Relaxed structures: Sn2S3Se

A uniaxial stress strained Sn2S3Se along [100]. Positive strain is tensile. Indices refer to the conventional cell of the ordered crystal (Imm2). On the cubic axes of the simpler crystal in which S and Se aren't told apart, [100] is of the type <110>. The atoms and the rest of the lattice relaxed, so that the only stress is the imposed one.

Sn2S3Se (Imm2), -2.4% uniaxial strain along [100], relaxed in r2SCAN (VASP):
{"group": "Imm2", "cell": {"a": 7.246, "b": 7.529, "c": 10.652}, "sites": [["S", "4c", 0.2465, 0, 0.3713], ["S", "4d", 0, 0.2415, 0.1326], ["S", "4d", 0, 0.2593, 0.6202], ["Se", "4c", 0.2379, 0, 0.8734], ["Sn", "4c", 0.2489, 0, 0.1272], ["Sn", "4d", 0, 0.2466, 0.3754]]}

Sn2S3Se (Imm2), -2.4% uniaxial strain along [100], relaxed in PBEsol (GPAW):
{"group": "Imm2", "cell": {"a": 7.172, "b": 7.466, "c": 10.55}, "sites": [["S", "4c", 0.2496, 0, 0.3726], ["S", "4d", 0, 0.2448, 0.1313], ["S", "4d", 0, 0.2563, 0.6217], ["Se", "4c", 0.2335, 0, 0.8717], ["Sn", "4c", 0.2487, 0, 0.1272], ["Sn", "4d", 0, 0.247, 0.3755]]}

Sn2S3Se (Imm2), -1.2% uniaxial strain along [100], relaxed in r2SCAN (VASP):
{"group": "Imm2", "cell": {"a": 7.335, "b": 7.527, "c": 10.6}, "sites": [["S", "4c", 0.2441, 0, 0.372], ["S", "4d", 0, 0.2406, 0.1319], ["S", "4d", 0, 0.2603, 0.6208], ["Se", "4c", 0.24, 0, 0.8726], ["Sn", "4c", 0.2488, 0, 0.1273], ["Sn", "4d", 0, 0.2468, 0.3754]]}

Sn2S3Se (Imm2), -1.2% uniaxial strain along [100], relaxed in PBEsol (GPAW):
{"group": "Imm2", "cell": {"a": 7.26, "b": 7.462, "c": 10.5}, "sites": [["S", "4c", 0.2471, 0, 0.3734], ["S", "4d", 0, 0.2439, 0.1305], ["S", "4d", 0, 0.2574, 0.6224], ["Se", "4c", 0.2358, 0, 0.8709], ["Sn", "4c", 0.2486, 0, 0.1272], ["Sn", "4d", 0, 0.2472, 0.3755]]}

Sn2S3Se (Imm2), +1.2% uniaxial strain along [100], relaxed in r2SCAN (VASP):
{"group": "Imm2", "cell": {"a": 7.514, "b": 7.525, "c": 10.489}, "sites": [["S", "4c", 0.2394, 0, 0.3735], ["S", "4d", 0, 0.2388, 0.1304], ["S", "4d", 0, 0.2623, 0.6223], ["Se", "4c", 0.2445, 0, 0.871], ["Sn", "4c", 0.2486, 0, 0.1274], ["Sn", "4d", 0, 0.247, 0.3754]]}

Sn2S3Se (Imm2), +1.2% uniaxial strain along [100], relaxed in PBEsol (GPAW):
{"group": "Imm2", "cell": {"a": 7.437, "b": 7.457, "c": 10.395}, "sites": [["S", "4c", 0.2421, 0, 0.375], ["S", "4d", 0, 0.2418, 0.129], ["S", "4d", 0, 0.2595, 0.624], ["Se", "4c", 0.2406, 0, 0.8692], ["Sn", "4c", 0.2484, 0, 0.1273], ["Sn", "4d", 0, 0.2474, 0.3755]]}

Sn2S3Se (Imm2), +2.4% uniaxial strain along [100], relaxed in r2SCAN (VASP):
{"group": "Imm2", "cell": {"a": 7.526, "b": 7.603, "c": 10.43}, "sites": [["S", "4c", 0.2367, 0.5, 0.877], ["S", "4c", 0.2379, 0, 0.8704], ["S", "4d", 0, 0.2371, 0.6257], ["Se", "4d", 0, 0.2467, 0.1298], ["Sn", "4c", 0.2472, 0, 0.6246], ["Sn", "4d", 0, 0.2485, 0.8726]]}

Sn2S3Se (Imm2), +2.4% uniaxial strain along [100], relaxed in PBEsol (GPAW):
{"group": "Imm2", "cell": {"a": 7.456, "b": 7.525, "c": 10.339}, "sites": [["S", "4c", 0.2394, 0.5, 0.8752], ["S", "4c", 0.2408, 0, 0.8719], ["S", "4d", 0, 0.2397, 0.6241], ["Se", "4d", 0, 0.243, 0.1317], ["Sn", "4c", 0.2475, 0, 0.6245], ["Sn", "4d", 0, 0.2483, 0.8726]]}

Sn2S3Se (Imm2), +2.4% uniaxial strain along [100], other dimensions held, relaxed in r2SCAN (VASP):
{"group": "Imm2", "cell": {"a": 7.525, "b": 7.603, "c": 10.544}, "sites": [["S", "4c", 0.2369, 0, 0.8785], ["S", "4c", 0.238, 0.5, 0.8689], ["S", "4d", 0, 0.2628, 0.6273], ["Se", "4d", 0, 0.2536, 0.1281], ["Sn", "4c", 0.2471, 0.5, 0.6247], ["Sn", "4d", 0, 0.2515, 0.8726]]}

Sn2S3Se (Imm2), +2.4% uniaxial strain along [100], other dimensions held, relaxed in PBEsol (GPAW):
{"group": "Imm2", "cell": {"a": 7.465, "b": 7.525, "c": 10.445}, "sites": [["S", "4c", 0.2393, 0.5, 0.8768], ["S", "4c", 0.2407, 0, 0.8703], ["S", "4d", 0, 0.2398, 0.6257], ["Se", "4d", 0, 0.2429, 0.13], ["Sn", "4c", 0.2474, 0, 0.6246], ["Sn", "4d", 0, 0.2483, 0.8726]]}
